Orthorhombic Mn2WSi from first principles

Mn2WSi was modelled from Mo3Si (Pm-3n) by replacing Mo by Mn, then replacing 33.3% of the Mn by W in an ordered pattern.

Method
Our DFT code relaxed the cell in PBEsol, with our DFT code's soft PAW datasets, plane waves to 420 eV, Gaussian smearing of 0.1 eV. A copy was also relaxed with the hybrid HSE06 (our DFT code), the machine-learned potential MACE-MPA-0 and r2SCAN (our DFT code).

Computing times, on virtual CPUs of a shared AMD EPYC server
Method | k-points | One run
PBEsol (our DFT code) | 9×9×9 | 57 s on 1 CPU
r2SCAN (our DFT code) | 9×9×9 | 66 s on 1 CPU
HSE06 (our DFT code) | 7×7×7 | 1.8 min on 4 CPUs
RPA@PBEsol (VASP) | n/a | not given
MACE-MPA-0 | n/a | under 1 s on 1 CPU
One run is the wall time to compute the 8-atom cell from scratch, at fixed geometry with those k-points, plus any analysis of its bands, orbitals and charges, which differs between methods. The RPA's time for a cell covers about twenty starts of its program, on the primitive cell and several k-meshes, which count as one run.

The properties listed below are for a state with no moment on Mn. The formation energy's elemental references include antiferromagnetic fcc Mn. HSE06 tends to make a metal's bands too wide and its moments too large, so a GGA is often nearer to measurement. The density of states is a broadened average over interpolated bands, and can be 20% or more from the value at the Fermi level itself. A review of the runs doubts the formation energy from r2SCAN (our DFT code) and HSE06 (our DFT code), as a missing or small moment may come from starting with too little spin, or none.

Structure
{"space_group": "Ama2 (No. 40)", "abc_angstrom": [4.549, 6.49, 6.528], "angles": [90, 90, 90], "sites": [["Si", "4b", 0.75, 0.2272, 0.2534], ["W", "4b", 0.25, 0.3719, 0.3692], ["Mn", "4b", 0.25, 0.1275, 0.1165], ["Mn", "4a", 0, 0, 0.5108]]}

Properties
Property | PBEsol | HSE06 | MACE-MPA-0 | r2SCAN
Formation energy (eV/atom) | −0.227 | 0.808 | −0.223 | 0.052
Volume per atom (Å³) | 12.04 | 12.00 | 12.47 | 12.13
Bulk modulus (GPa) | 281 | 286 | 203 | 282
Density of states within 0.4 eV of E_F (states/eV per atom) | 1.06 | 0.52 | n/a | 0.95
Shear modulus (GPa) | 121 | 133 | 109 | 129
Debye temperature from elasticity (K) | 481 | 502 | 456 | 496

It has no band gap in PBEsol, and the states at the Fermi level are mainly Mn d. It has none in HSE06 either.

Stability
At 0 K, PBEsol finds no imaginary vibration at the zone centre. Its PBEsol energy of mixing from Mn3Si and W3Si in the Pm-3n structure is +34 meV/atom. The RPA's numerical error is about 5 meV per atom in a crystal with a clear gap and 15 in one without (40 in a magnetic metal), or at times three times that, so it doesn't resolve smaller differences. Its formation energies count from magnetic elements whose own energies can be 0.1 to 0.2 eV per atom off. Between two structures, the frozen 4f shell of W can add up to 5 meV per atom for each 1% by which their volumes differ. In RPA@PBEsol (VASP), at the PBEsol geometry and so with some strain energy, this crystal's formation energy from the elements is −0.098 eV/atom, and its energy of mixing from Mn3Si and W3Si in the Pm-3n structure is 46.2 meV/atom.